Relaxed structures: NiGe

In NiGe, every Ge atom was replaced by Si or Sn. Each began in the structure of NiGe, and the atoms and the lattice relaxed within its symmetry.

NiGe (C2/m), relaxed in optB86b-vdW (VASP):
{"group": "C2/m", "cell": {"a": 11.779, "b": 3.811, "c": 4.953, "beta": 101.19}, "sites": [["Ge", "4i", 0.0715, 0.5, 0.2902], ["Ge", "4i", 0.1845, 0, 0.824], ["Ni", "2a", 0, 0, 0], ["Ni", "2c", 0, 0, 0.5], ["Ni", "4i", 0.2061, 0, 0.3297]]}

NiGe (C2/m), relaxed in BEEF-vdW (VASP):
{"group": "C2/m", "cell": {"a": 11.836, "b": 3.848, "c": 4.992, "beta": 101.37}, "sites": [["Ge", "4i", 0.0711, 0.5, 0.2907], ["Ge", "4i", 0.1858, 0, 0.8257], ["Ni", "2a", 0, 0, 0], ["Ni", "2c", 0, 0, 0.5], ["Ni", "4i", 0.2059, 0, 0.3302]]}

NiGe (C2/m), relaxed in HISS (our DFT code):
{"group": "C2/m", "cell": {"a": 11.617, "b": 3.732, "c": 4.862, "beta": 101.32}, "sites": [["Ge", "4i", 0.0715, 0.5, 0.2907], ["Ge", "4i", 0.1857, 0, 0.8257], ["Ni", "2a", 0, 0, 0], ["Ni", "2c", 0, 0, 0.5], ["Ni", "4i", 0.2047, 0, 0.3278]]}

NiGe (C2/m), relaxed in LDA (CP2K):
{"group": "C2/m", "cell": {"a": 11.507, "b": 3.737, "c": 4.831, "beta": 101.27}, "sites": [["Ge", "4i", 0.0704, 0.5, 0.2895], ["Ge", "4i", 0.1857, 0, 0.8254], ["Ni", "2a", 0, 0, 0], ["Ni", "2c", 0, 0, 0.5], ["Ni", "4i", 0.2044, 0, 0.3318]]}

NiSi (C2/m), relaxed in r2SCAN (our DFT code):
{"group": "C2/m", "cell": {"a": 11.118, "b": 3.689, "c": 4.741, "beta": 102.75}, "sites": [["Ni", "2a", 0, 0, 0], ["Ni", "2c", 0, 0, 0.5], ["Ni", "4i", 0.2105, 0, 0.3292], ["Si", "4i", 0.0732, 0.5, 0.3], ["Si", "4i", 0.1895, 0, 0.833]]}

NiSi (C2/m), relaxed in PBEsol (our DFT code):
{"group": "C2/m", "cell": {"a": 11.087, "b": 3.683, "c": 4.741, "beta": 102.46}, "sites": [["Ni", "2a", 0, 0, 0], ["Ni", "2c", 0, 0, 0.5], ["Ni", "4i", 0.2106, 0, 0.3299], ["Si", "4i", 0.073, 0.5, 0.2977], ["Si", "4i", 0.1886, 0, 0.8327]]}

NiSi (C2/m), relaxed in BEEF-vdW (VASP):
{"group": "C2/m", "cell": {"a": 11.198, "b": 3.729, "c": 4.815, "beta": 102.6}, "sites": [["Ni", "2a", 0, 0, 0], ["Ni", "2c", 0, 0, 0.5], ["Ni", "4i", 0.2115, 0, 0.3297], ["Si", "4i", 0.0727, 0.5, 0.2977], ["Si", "4i", 0.1898, 0, 0.8352]]}

NiSi (C2/m), relaxed in HSE06 (our DFT code):
{"group": "C2/m", "cell": {"a": 11.152, "b": 3.657, "c": 4.746, "beta": 102.58}, "sites": [["Ni", "2a", 0, 0, 0], ["Ni", "2c", 0, 0, 0.5], ["Ni", "4i", 0.2103, 0, 0.3276], ["Si", "4i", 0.0746, 0.5, 0.3005], ["Si", "4i", 0.1882, 0, 0.8322]]}

NiSi (C2/m), relaxed in HISS (our DFT code):
{"group": "C2/m", "cell": {"a": 11.086, "b": 3.637, "c": 4.721, "beta": 102.6}, "sites": [["Ni", "2a", 0, 0, 0], ["Ni", "2c", 0, 0, 0.5], ["Ni", "4i", 0.2101, 0, 0.3279], ["Si", "4i", 0.0748, 0.5, 0.301], ["Si", "4i", 0.1884, 0, 0.8323]]}

NiSi (C2/m), relaxed in LDA (CP2K):
{"group": "C2/m", "cell": {"a": 11.004, "b": 3.647, "c": 4.695, "beta": 102.54}, "sites": [["Ni", "2a", 0, 0, 0], ["Ni", "2c", 0, 0, 0.5], ["Ni", "4i", 0.21, 0, 0.3304], ["Si", "4i", 0.0729, 0.5, 0.2976], ["Si", "4i", 0.1884, 0, 0.8326]]}

NiSn (C2/m), relaxed in r2SCAN (our DFT code):
{"group": "C2/m", "cell": {"a": 12.657, "b": 4.1, "c": 5.168, "beta": 102.42}, "sites": [["Ni", "2a", 0, 0, 0], ["Ni", "2c", 0, 0, 0.5], ["Ni", "4i", 0.2104, 0, 0.3388], ["Sn", "4i", 0.0768, 0.5, 0.2983], ["Sn", "4i", 0.1807, 0, 0.8237]]}

NiSn (C2/m), relaxed in PBEsol (our DFT code):
{"group": "C2/m", "cell": {"a": 12.598, "b": 4.078, "c": 5.149, "beta": 102.2}, "sites": [["Ni", "2a", 0, 0, 0], ["Ni", "2c", 0, 0, 0.5], ["Ni", "4i", 0.2111, 0, 0.3403], ["Sn", "4i", 0.0772, 0.5, 0.2973], ["Sn", "4i", 0.18, 0, 0.8244]]}

NiSn (C2/m), relaxed in optB86b-vdW (VASP):
{"group": "C2/m", "cell": {"a": 12.718, "b": 4.099, "c": 5.192, "beta": 102.11}, "sites": [["Ni", "2a", 0, 0, 0], ["Ni", "2c", 0, 0, 0.5], ["Ni", "4i", 0.2121, 0, 0.3395], ["Sn", "4i", 0.0773, 0.5, 0.297], ["Sn", "4i", 0.1794, 0, 0.8237]]}

NiSn (C2/m), relaxed in BEEF-vdW (VASP):
{"group": "C2/m", "cell": {"a": 12.871, "b": 4.164, "c": 5.262, "beta": 102.2}, "sites": [["Ni", "2a", 0, 0, 0], ["Ni", "2c", 0, 0, 0.5], ["Ni", "4i", 0.2115, 0, 0.3399], ["Sn", "4i", 0.0772, 0.5, 0.2974], ["Sn", "4i", 0.1801, 0, 0.8243]]}

NiSn (C2/m), relaxed in HSE06 (our DFT code):
{"group": "C2/m", "cell": {"a": 12.627, "b": 4.072, "c": 5.171, "beta": 102.06}, "sites": [["Ni", "2a", 0, 0, 0], ["Ni", "2c", 0, 0, 0.5], ["Ni", "4i", 0.209, 0, 0.3371], ["Sn", "4i", 0.0769, 0.5, 0.2967], ["Sn", "4i", 0.1803, 0, 0.823]]}

NiSn (C2/m), relaxed in HISS (our DFT code):
{"group": "C2/m", "cell": {"a": 12.531, "b": 4.049, "c": 5.146, "beta": 102.13}, "sites": [["Ni", "2a", 0, 0, 0], ["Ni", "2c", 0, 0, 0.5], ["Ni", "4i", 0.2084, 0, 0.3365], ["Sn", "4i", 0.0767, 0.5, 0.2969], ["Sn", "4i", 0.1807, 0, 0.823]]}

NiSn (C2/m), relaxed in LDA (CP2K):
{"group": "C2/m", "cell": {"a": 12.461, "b": 4.047, "c": 5.092, "beta": 102.51}, "sites": [["Ni", "2a", 0, 0, 0], ["Ni", "2c", 0, 0, 0.5], ["Ni", "4i", 0.2099, 0, 0.3437], ["Sn", "4i", 0.0763, 0.5, 0.2976], ["Sn", "4i", 0.1807, 0, 0.8268]]}

NiSi (C2/m), held on the lattice of NiGe, relaxed in r2SCAN (our DFT code):
{"group": "C2/m", "cell": {"a": 11.68, "b": 3.783, "c": 4.895, "beta": 101.25}, "sites": [["Ni", "2a", 0, 0, 0], ["Ni", "2c", 0, 0, 0.5], ["Ni", "4i", 0.202, 0, 0.3233], ["Si", "4i", 0.066, 0.5, 0.2876], ["Si", "4i", 0.1912, 0, 0.8281]]}

NiSi (C2/m), held on the lattice of NiGe, relaxed in PBEsol (our DFT code):
{"group": "C2/m", "cell": {"a": 11.611, "b": 3.775, "c": 4.889, "beta": 101.31}, "sites": [["Ni", "2a", 0, 0, 0], ["Ni", "2c", 0, 0, 0.5], ["Ni", "4i", 0.2038, 0, 0.3251], ["Si", "4i", 0.0681, 0.5, 0.2894], ["Si", "4i", 0.1892, 0, 0.8275]]}

NiSi (C2/m), held on the lattice of NiGe, relaxed in BEEF-vdW (VASP):
{"group": "C2/m", "cell": {"a": 11.836, "b": 3.848, "c": 4.992, "beta": 101.37}, "sites": [["Ni", "2a", 0, 0, 0], ["Ni", "2c", 0, 0, 0.5], ["Ni", "4i", 0.203, 0, 0.3229], ["Si", "4i", 0.0661, 0.5, 0.2872], ["Si", "4i", 0.1915, 0, 0.8296]]}

NiSi (C2/m), held on the lattice of NiGe, relaxed in HSE06 (our DFT code):
{"group": "C2/m", "cell": {"a": 11.698, "b": 3.757, "c": 4.889, "beta": 101.24}, "sites": [["Ni", "2a", 0, 0, 0], ["Ni", "2c", 0, 0, 0.5], ["Ni", "4i", 0.2031, 0, 0.3221], ["Si", "4i", 0.0689, 0.5, 0.29], ["Si", "4i", 0.1895, 0, 0.8276]]}

NiSi (C2/m), held on the lattice of NiGe, relaxed in HISS (our DFT code):
{"group": "C2/m", "cell": {"a": 11.618, "b": 3.732, "c": 4.862, "beta": 101.33}, "sites": [["Ni", "2a", 0, 0, 0], ["Ni", "2c", 0, 0, 0.5], ["Ni", "4i", 0.2031, 0, 0.3226], ["Si", "4i", 0.0693, 0.5, 0.2911], ["Si", "4i", 0.1898, 0, 0.8286]]}

NiSi (C2/m), held on the lattice of NiGe, relaxed in LDA (CP2K):
{"group": "C2/m", "cell": {"a": 11.51, "b": 3.737, "c": 4.83, "beta": 101.27}, "sites": [["Ni", "2a", 0, 0, 0], ["Ni", "2c", 0, 0, 0.5], ["Ni", "4i", 0.2025, 0, 0.3263], ["Si", "4i", 0.0678, 0.5, 0.2886], ["Si", "4i", 0.1892, 0, 0.8269]]}
